La2ScTiO6 (I4/m)

This crystal was built from LaAlO3 (I4/mcm) by replacing Al by Ti, then replacing 50% of the Ti by Sc in an ordered pattern.

Method
Structure relaxed by PBE in the program Quantum ESPRESSO. Relaxed separately: the machine-learned potential MACE-MPA-0, r2SCAN (our DFT code) and PBEsol (our DFT code).

Computing times, on virtual CPUs of a shared Intel Xeon (Granite Rapids) server
Method | k-points | One run
PBE (Quantum ESPRESSO) | 7×7×7 | not given
PBEsol (our DFT code) | 7×7×7 | 1.7 min on 1 CPU
r2SCAN (our DFT code) | 7×7×7 | 1.9 min on 4 CPUs
HSE06 (our DFT code) | 4×4×4 | 4.8 min on 2 CPUs
MACE-MPA-0 | n/a | 1.7 s on 1 CPU
One run is the wall time to compute the 10-atom cell from scratch, at fixed geometry with those k-points, plus any analysis of its bands, orbitals and charges, which differs between methods.

A machine-learned potential finds that this structure, once disturbed, distorts and gains at least 32 meV per atom. The density of states is a broadened average over interpolated bands, and can be 20% or more from the value at the Fermi level itself. The spins were started parallel, and another order may lie lower. A review of the runs doubts the density of states, as the average over energy may be centred away from the program's own Fermi level.

Structure
data_La2ScTiO6
_symmetry_space_group_name_H-M 'I4/m'
_symmetry_Int_Tables_number 87
_cell_length_a 5.622
_cell_length_b 5.622
_cell_length_c 8.139
_cell_angle_alpha 90
_cell_angle_beta 90
_cell_angle_gamma 90
loop_
_atom_site_label
_atom_site_fract_x
_atom_site_fract_y
_atom_site_fract_z
O1 0.1898 0.3211 0
O2 0 0 0.2537
Sc1 0 0 0
Ti1 0 0 0.5
La1 0 0.5 0.25

Properties
Method | Formation energy (eV/atom) | Spin moment per atom (μB) | Volume per atom (Å³) | Density of states within 0.4 eV of E_F (states/eV per atom)
PBE | −3.306 | 0.09 | 12.86 | 0.35
MACE-MPA-0 | −3.503 | n/a | 12.82 | n/a
r2SCAN | −3.634 | 0.10 | 12.71 | 0.29
PBEsol | n/a | 0.00 | n/a | 0.38

It has no band gap in PBE, and the states at the Fermi level are mainly Ti d.

Stability
At 0 K, MACE-MPA-0 finds it unstable, with imaginary vibration at the zone centre (down to 91i cm⁻¹).